Monoclinic K4CoO3 from first principles

The starting structure is that of Na4CoO3 (Cc), with Na replaced by K.

Method
VASP relaxed the atoms and the lattice in PBE+U, with PBE PAW potentials (O, K_sv, Co), a 520 eV cutoff, Gaussian smearing of 0.05 eV, U = 3.32 eV on Co d and 4×4×3 k-points along the computed cell's own vectors. r2SCAN was run once at that geometry, with no U, from the same starting spins. The spins are collinear and spin–orbit coupling is left out, so no moment has an orbital part. An atom's moment is the part within a sphere round it, so the atoms' moments needn't add up to the cell's. In a test, such moments on V to Ni lay typically 0.2 to 0.4 μB from measured ordered moments. In a test, a search of spin orders like the one below ended with antiparallel spins for three in four known antiferromagnets, and with parallel ones for seven in eight ferromagnets.

Computing times, on virtual CPUs of a shared Intel Xeon server
Method | k-points | Work | Runs | Total CPU time
PBE+U (VASP) | 4×4×3 | 1 cell of 16 atoms, relaxed | 5 | 1.7 h
r2SCAN (VASP) | 4×4×3 | 1 cell of 16 atoms, fixed geometry | 1 | 54 min
A total includes any relaxation, mostly from another method's geometry, and further runs for band edges, spin states, other properties or references, whose cells and meshes can differ.

The PBE+U formation energy is against the pure elements, each relaxed by the same method but with no U on Co. It includes the fitted corrections of Wang et al. (2021) that the Materials Project uses: −0.687 eV for each O and −1.638 eV for each Co. In a test on known compounds, such values lay typically 0.05 eV per atom from measured enthalpies, and over 0.18 in one case of ten. It doesn't show whether the crystal is stable against other compounds.

Results
Property | Method and value
Net spin moment of the 16-atom cell | PBE+U gives 6.00 μB, r2SCAN gives 6.00 μB
Formation energy | PBE+U gives −1.398 eV/atom
Volume | PBE+U gives 21.17 Å³ per atom

In PBE+U the state given has parallel spins, and a gap at the computed k-points. Its spins started with sizes of 4 μB on Co. The crystal was first relaxed from a start with parallel spins, and one other pattern of signs was then tried at that geometry. The first state is the one given. The other had antiparallel spins that cancel, and lay within 1 meV per atom of Co of it, above or below. So small a difference leaves the true order open. The relaxation kept the symmetry of the atoms and their starting spins. Any distortions of under 0.02 Å were then averaged out.

Structure
The crystal is monoclinic, Cc (No. 9), with a = 12.500 Å, b = 6.383 Å, c = 9.398 Å, β = 115.4°. These and the sites are of the conventional cell, and the computed one has 16 atoms.

Element | Site | Position | Spin moment in PBE+U (μB) | Spin moment in r2SCAN (μB)
O | 4a | 0.1960, 0.5161, 0.0600 | 0.09 | 0.12
O | 4a | 0.3109, 0.0695, 0.7265 | 0.12 | 0.16
O | 4a | 0.4843, 0.5186, 0.2331 | 0.15 | 0.20
K | 4a | 0.0812, 0.1454, 0.5546 | 0.00 | 0.00
K | 4a | 0.4888, 0.1678, 0.3941 | 0.00 | 0.00
K | 4a | 0.3047, 0.2072, 0.0023 | 0.00 | 0.00
K | 4a | 0.1856, 0.2835, 0.2937 | 0.00 | 0.00
Co | 4a | 0.3460, 0.6615, 0.1807 | 2.54 | 2.49